Relaxed structures: Ge10Si3C3

One point defect at a time was put into Ge10Si3C3: Si vacancy (next to 4 Ge); Ge vacancy (site 3 of 10). The perfect cell has 48 atoms. Its lattice was held, and the atoms relaxed.

Ge10Si3C3 (P3m1), relaxed in r2SCAN:
{"group": "P3m1", "cell": {"a": 3.682, "c": 24.542}, "sites": [["C", "1a", 0, 0, 0.7119], ["C", "1a", 0, 0, 0.9581], ["C", "1b", "1/3", "2/3", 0.1561], ["Ge", "1a", 0, 0, 0.0393], ["Ge", "1a", 0, 0, 0.1806], ["Ge", "1a", 0, 0, 0.28], ["Ge", "1a", 0, 0, 0.4586], ["Ge", "1a", 0, 0, 0.7937], ["Ge", "1b", "1/3", "2/3", 0.5922], ["Ge", "1c", "2/3", "1/3", 0.3197], ["Ge", "1c", "2/3", "1/3", 0.4186], ["Ge", "1c", "2/3", "1/3", 0.834], ["Ge", "1c", "2/3", "1/3", 0.9339], ["Si", "1a", 0, 0, 0.5553], ["Si", "1b", "1/3", "2/3", 0.0782], ["Si", "1b", "1/3", "2/3", 0.69]]}

Ge10Si3C3 (P3m1), relaxed in PBEsol:
{"group": "P3m1", "cell": {"a": 3.66, "c": 24.616}, "sites": [["C", "1a", 0, 0, 0.7116], ["C", "1a", 0, 0, 0.958], ["C", "1b", "1/3", "2/3", 0.1559], ["Ge", "1a", 0, 0, 0.0388], ["Ge", "1a", 0, 0, 0.1791], ["Ge", "1a", 0, 0, 0.2786], ["Ge", "1a", 0, 0, 0.4594], ["Ge", "1a", 0, 0, 0.793], ["Ge", "1b", "1/3", "2/3", 0.5934], ["Ge", "1c", "2/3", "1/3", 0.3196], ["Ge", "1c", "2/3", "1/3", 0.418], ["Ge", "1c", "2/3", "1/3", 0.835], ["Ge", "1c", "2/3", "1/3", 0.9347], ["Si", "1a", 0, 0, 0.5557], ["Si", "1b", "1/3", "2/3", 0.0784], ["Si", "1b", "1/3", "2/3", 0.6908]]}
